Relaxed structures: Mg2SeTe

In Mg2SeTe, one Te atom in 8 was replaced by As or Sb. All runs used one cell of 32 atoms, in which the atoms and the lattice relaxed.

Mg2SeTe (P4/mmm), relaxed in BLYP (our DFT code):
{"group": "P4/mmm", "cell": {"a": 4.139, "c": 5.828}, "sites": [["Mg", "1a", 0, 0, 0], ["Mg", "1d", 0.5, 0.5, 0.5], ["Se", "1c", 0.5, 0.5, 0], ["Te", "1b", 0, 0, 0.5]]}

As substituting for Te in Mg2SeTe (P4/mmm), 1 in 8, relaxed in r2SCAN (our DFT code):
{"group": "I4/mmm", "cell": {"a": 11.413, "c": 11.37}, "sites": [["As", "2b", 0, 0, 0.5], ["Mg", "4d", 0, 0.5, 0.25], ["Mg", "4e", 0, 0, 0.2637], ["Mg", "8f", 0.25, 0.25, 0.25], ["Mg", "8i", 0, 0.2504, 0], ["Mg", "8j", 0, 0.2345, 0.5], ["Se", "16n", 0, 0.2501, 0.2499], ["Te", "2a", 0, 0, 0], ["Te", "4c", 0, 0.5, 0], ["Te", "8h", 0.2497, 0.2497, 0]]}

As substituting for Te in Mg2SeTe (P4/mmm), 1 in 8, relaxed in PBEsol (VASP):
{"group": "I4/mmm", "cell": {"a": 11.346, "c": 11.306}, "sites": [["As", "2b", 0, 0, 0.5], ["Mg", "4d", 0, 0.5, 0.25], ["Mg", "4e", 0, 0, 0.2632], ["Mg", "8f", 0.25, 0.25, 0.25], ["Mg", "8i", 0, 0.2504, 0], ["Mg", "8j", 0, 0.2353, 0.5], ["Se", "16n", 0, 0.2503, 0.2497], ["Te", "2a", 0, 0, 0], ["Te", "4c", 0, 0.5, 0], ["Te", "8h", 0.2496, 0.2496, 0]]}

As substituting for Te in Mg2SeTe (P4/mmm), 1 in 8, relaxed in BLYP (our DFT code):
{"group": "I4/mmm", "cell": {"a": 11.649, "c": 11.588}, "sites": [["As", "2b", 0, 0, 0.5], ["Mg", "4d", 0, 0.5, 0.25], ["Mg", "4e", 0, 0, 0.264], ["Mg", "8f", 0.25, 0.25, 0.25], ["Mg", "8i", 0, 0.2504, 0], ["Mg", "8j", 0, 0.2337, 0.5], ["Se", "16n", 0, 0.25, 0.2502], ["Te", "2a", 0, 0, 0], ["Te", "4c", 0, 0.5, 0], ["Te", "8h", 0.2496, 0.2496, 0]]}

Sb substituting for Te in Mg2SeTe (P4/mmm), 1 in 8, relaxed in r2SCAN (our DFT code):
{"group": "I4/mmm", "cell": {"a": 11.48, "c": 11.433}, "sites": [["Mg", "4d", 0, 0.5, 0.25], ["Mg", "4e", 0, 0, 0.2527], ["Mg", "8f", 0.25, 0.25, 0.25], ["Mg", "8i", 0, 0.2504, 0], ["Mg", "8j", 0, 0.248, 0.5], ["Sb", "2b", 0, 0, 0.5], ["Se", "16n", 0, 0.2513, 0.2482], ["Te", "2a", 0, 0, 0], ["Te", "4c", 0, 0.5, 0], ["Te", "8h", 0.2498, 0.2498, 0]]}

Sb substituting for Te in Mg2SeTe (P4/mmm), 1 in 8, relaxed in PBEsol (VASP):
{"group": "I4/mmm", "cell": {"a": 11.41, "c": 11.368}, "sites": [["Mg", "4d", 0, 0.5, 0.25], ["Mg", "4e", 0, 0, 0.2524], ["Mg", "8f", 0.25, 0.25, 0.25], ["Mg", "8i", 0, 0.2503, 0], ["Mg", "8j", 0, 0.2482, 0.5], ["Sb", "2b", 0, 0, 0.5], ["Se", "16n", 0, 0.2512, 0.2483], ["Te", "2a", 0, 0, 0], ["Te", "4c", 0, 0.5, 0], ["Te", "8h", 0.2497, 0.2497, 0]]}

Sb substituting for Te in Mg2SeTe (P4/mmm), 1 in 8, relaxed in BLYP (our DFT code):
{"group": "I4/mmm", "cell": {"a": 11.717, "c": 11.652}, "sites": [["Mg", "4d", 0, 0.5, 0.25], ["Mg", "4e", 0, 0, 0.2529], ["Mg", "8f", 0.25, 0.25, 0.25], ["Mg", "8i", 0, 0.2504, 0], ["Mg", "8j", 0, 0.248, 0.5], ["Sb", "2b", 0, 0, 0.5], ["Se", "16n", 0, 0.2514, 0.2479], ["Te", "2a", 0, 0, 0], ["Te", "4c", 0, 0.5, 0], ["Te", "8h", 0.2499, 0.2499, 0]]}
